Crystal record: TaMoC2 (P4/mmm)

The starting structure is that of TaC (Fm-3m), with 1/2 of the Ta replaced by Mo in one ordered arrangement.

Method
The geometry is from PBE (VASP, 520 eV cutoff) under symmetry constraints. Values from the machine-learned potential MACE-MPA-0 follow a separate relaxation.

Computing times, on virtual CPUs of a shared server
Method | k-points | One run
PBE (VASP) | 12×12×9 | 2.3 min on 1 CPU
LAK (VASP) | 12×12×9 | 4.8 min on 2 CPUs
MACE-MPA-0 | n/a | under 1 s on 1 CPU
One run is the wall time to compute the 4-atom cell from scratch, at fixed geometry with those k-points, plus any analysis of its bands, orbitals and charges, which differs between methods.

A machine-learned potential finds that this structure, once disturbed, distorts and gains at least 17 meV per atom. The density of states is a broadened average over interpolated bands, and can be 20% or more from the value at the Fermi level itself. The formation energy's elemental references include diamond-cubic C. The Fermi velocity is from interpolated bands, which at times puts it 10 to 20% too low.

Structure
The crystal is tetragonal, P4/mmm (No. 123), with a = 3.130 Å, c = 4.427 Å. Its sites are C 1b (0, 0, 1/2), 1c (1/2, 1/2, 0); Mo 1d (1/2, 1/2, 1/2); Ta 1a (0, 0, 0).

Properties
Formation energy (eV/atom): PBE gives −0.263, MACE-MPA-0 gives −0.246
Volume per atom (Å³): PBE gives 10.84, MACE-MPA-0 gives 10.87
Bulk modulus (GPa): MACE-MPA-0 gives 383
Density of states at E_F (states/eV per atom): PBE gives 0.47
Mean Fermi velocity (10⁵ m/s): PBE gives 6.7

It has no band gap in PBE, and the states at the Fermi level are mainly Mo d and Ta d.

Stability
At 0 K, MACE-MPA-0 finds it unstable, with imaginary vibration in a supercell of 32 atoms (down to 130i cm⁻¹).